Relaxed structures: CsScS2

In CsScS2, every Sc atom was replaced by Ga, Y or In. Each began in the structure of CsScS2, and the atoms and the lattice relaxed within its symmetry.

CsScS2 (R-3m), relaxed in LDA (GPAW):
{"group": "R-3m", "cell": {"a": 3.781, "c": 23.296}, "sites": [["Cs", "3a", 0, 0, 0], ["S", "6c", 0, 0, 0.2253], ["Sc", "3b", 0, 0, 0.5]]}

CsGaS2 (R-3m), relaxed in r2SCAN (our DFT code):
{"group": "R-3m", "cell": {"a": 3.741, "c": 23.727}, "sites": [["Cs", "3a", 0, 0, 0], ["Ga", "3b", 0, 0, 0.5], ["S", "6c", 0, 0, 0.2217]]}

CsGaS2 (R-3m), relaxed in PBEsol (our DFT code):
{"group": "R-3m", "cell": {"a": 3.713, "c": 23.357}, "sites": [["Cs", "3a", 0, 0, 0], ["Ga", "3b", 0, 0, 0.5], ["S", "6c", 0, 0, 0.2225]]}

CsGaS2 (R-3m), relaxed in LDA (GPAW):
{"group": "R-3m", "cell": {"a": 3.677, "c": 23.19}, "sites": [["Cs", "3a", 0, 0, 0], ["Ga", "3b", 0, 0, 0.5], ["S", "6c", 0, 0, 0.2228]]}

CsGaS2 (R-3m), relaxed in r2SCAN+rVV10 (our DFT code):
{"group": "R-3m", "cell": {"a": 3.717, "c": 23.612}, "sites": [["Cs", "3a", 0, 0, 0], ["Ga", "3b", 0, 0, 0.5], ["S", "6c", 0, 0, 0.2221]]}

CsYS2 (R-3m), relaxed in LDA (GPAW):
{"group": "R-3m", "cell": {"a": 3.988, "c": 23.543}, "sites": [["Cs", "3a", 0, 0, 0], ["S", "6c", 0, 0, 0.2282], ["Y", "3b", 0, 0, 0.5]]}

CsYS2 (R-3m), relaxed in r2SCAN+rVV10 (our DFT code):
{"group": "R-3m", "cell": {"a": 4.062, "c": 24.059}, "sites": [["Cs", "3a", 0, 0, 0], ["S", "6c", 0, 0, 0.2277], ["Y", "3b", 0, 0, 0.5]]}

CsInS2 (R-3m), relaxed in LDA (GPAW):
{"group": "R-3m", "cell": {"a": 3.883, "c": 23.297}, "sites": [["Cs", "3a", 0, 0, 0], ["In", "3b", 0, 0, 0.5], ["S", "6c", 0, 0, 0.2263]]}

CsInS2 (R-3m), relaxed in r2SCAN+rVV10 (our DFT code):
{"group": "R-3m", "cell": {"a": 3.929, "c": 23.826}, "sites": [["Cs", "3a", 0, 0, 0], ["In", "3b", 0, 0, 0.5], ["S", "6c", 0, 0, 0.2257]]}

CsGaS2 (R-3m), held on the lattice of CsScS2, relaxed in r2SCAN (our DFT code):
{"group": "R-3m", "cell": {"a": 3.879, "c": 23.888}, "sites": [["Cs", "3a", 0, 0, 0], ["Ga", "3b", 0, 0, 0.5], ["S", "6c", 0, 0, 0.2206]]}

CsGaS2 (R-3m), held on the lattice of CsScS2, relaxed in PBEsol (our DFT code):
{"group": "R-3m", "cell": {"a": 3.829, "c": 23.497}, "sites": [["Cs", "3a", 0, 0, 0], ["Ga", "3b", 0, 0, 0.5], ["S", "6c", 0, 0, 0.2214]]}

CsGaS2 (R-3m), held on the lattice of CsScS2, relaxed in LDA (GPAW):
{"group": "R-3m", "cell": {"a": 3.781, "c": 23.296}, "sites": [["Cs", "3a", 0, 0, 0], ["Ga", "3b", 0, 0, 0.5], ["S", "6c", 0, 0, 0.2218]]}

CsGaS2 (R-3m), held on the lattice of CsScS2, relaxed in r2SCAN+rVV10 (our DFT code):
{"group": "R-3m", "cell": {"a": 3.854, "c": 23.782}, "sites": [["Cs", "3a", 0, 0, 0], ["Ga", "3b", 0, 0, 0.5], ["S", "6c", 0, 0, 0.221]]}
